Crystal record: HfSn3C4 (P-43m)

This crystal was built from SiC (F-43m) by replacing Si by Hf, then replacing 75% of the Hf by Sn in an ordered pattern.

GPAW relaxed the cell in PBE, with GPAW's PBE PAW data sets, plane waves to 550 eV, Gaussian smearing of 0.02 eV. That geometry also served for the hybrid HSE06 (VASP). A copy was also relaxed with the machine-learned potential PET-OMat-S.

Computing times, on virtual CPUs of a shared server
Method | k-points | One run
PBE (GPAW) | 5×5×5 | 62 s on 2 CPUs
GLLB-SC (GPAW) | 5×5×5 | 75 s on 2 CPUs
HSE06 (VASP) | 3×3×3 | not given
PET-OMat-S | n/a | under 1 s on 1 CPU
One run is the wall time to compute the 8-atom cell from scratch, at fixed geometry with those k-points, plus any analysis of its bands, orbitals and charges, which differs between methods.

The HSE06 k-mesh misses a band edge, which was reached by a step of 0.19 eV along the PBE bands. The formation energy's elemental references include diamond-cubic C.

The crystal is cubic (P-43m). Its primitive cell in extended XYZ format, in Å:
8
Lattice="0 5.0805 0 0 0 -5.0805 -5.0805 0 0" pbc="T T T"
C -0.011 0.011 -5.07
C -2.529 0.011 -2.551
C -2.529 2.529 -5.07
C -0.011 2.529 -2.551
Sn -1.27 3.81 -1.27
Sn -3.81 3.81 -3.81
Sn -3.81 1.27 -1.27
Hf -1.27 1.27 -3.81

Property | Method and value
Band gap (eV) | PBE gives 1.81, HSE06 gives 2.76
Formation energy (eV/atom) | PBE gives 0.527, PET-OMat-S gives 0.541
Volume per atom (Å³) | PBE gives 16.39, PET-OMat-S gives 16.48
Bulk modulus (GPa) | PBE gives 129, PET-OMat-S gives 124
Harmonic-mean electron mass (m_e) | PBE gives 0.621

In PBE the gap is indirect; the conduction edge is mainly C s and Sn s. Local-orbital PBE in the program CP2K disagrees on the harmonic-mean electron mass, giving 0.374 m_e. GLLB-SC in the program GPAW disagrees on the harmonic-mean electron mass, giving 0.385 m_e.

At 0 K, PBE finds no imaginary vibration at the zone centre. In PBE it is unstable against its elements.